Relaxed structures: Ti2S3Se

Biaxial strain was applied to Ti2S3Se in the (0001) plane. Positive strain is tensile. The atoms and the rest of the lattice relaxed, so that the only stress is the imposed one.

Ti2S3Se (P3m1), -0.8% biaxial strain in the (0001) plane, relaxed in PBE+D3(BJ) (VASP):
{"group": "P3m1", "cell": {"a": 3.358, "c": 11.645}, "sites": [["S", "1b", "1/3", "2/3", 0.0056], ["S", "1b", "1/3", "2/3", 0.4944], ["S", "1c", "2/3", "1/3", 0.2516], ["Se", "1a", 0, 0, 0.7557], ["Ti", "1a", 0, 0, 0.1291], ["Ti", "1c", "2/3", "1/3", 0.6137]]}

Ti2S3Se (P3m1), -1.6% biaxial strain in the (0001) plane, relaxed in PBE+D3(BJ) (VASP):
{"group": "P3m1", "cell": {"a": 3.331, "c": 11.691}, "sites": [["S", "1b", "1/3", "2/3", 0.0051], ["S", "1b", "1/3", "2/3", 0.4939], ["S", "1c", "2/3", "1/3", 0.2521], ["Se", "1a", 0, 0, 0.7561], ["Ti", "1a", 0, 0, 0.1291], ["Ti", "1c", "2/3", "1/3", 0.6138]]}

Ti2S3Se (P3m1), -2.4% biaxial strain in the (0001) plane, relaxed in PBE+D3(BJ) (VASP):
{"group": "P3m1", "cell": {"a": 3.304, "c": 11.735}, "sites": [["S", "1b", "1/3", "2/3", 0.0047], ["S", "1b", "1/3", "2/3", 0.4932], ["S", "1c", "2/3", "1/3", 0.2526], ["Se", "1a", 0, 0, 0.7565], ["Ti", "1a", 0, 0, 0.1291], ["Ti", "1c", "2/3", "1/3", 0.6138]]}

Ti2S3Se (P3m1), -2.4% biaxial strain in the (0001) plane, other dimensions held, relaxed in PBE+D3(BJ) (VASP):
{"group": "P3m1", "cell": {"a": 3.304, "c": 11.593}, "sites": [["S", "1b", "1/3", "2/3", 0.0034], ["S", "1b", "1/3", "2/3", 0.492], ["S", "1c", "2/3", "1/3", 0.2538], ["Se", "1a", 0, 0, 0.7579], ["Ti", "1a", 0, 0, 0.1292], ["Ti", "1c", "2/3", "1/3", 0.6138]]}
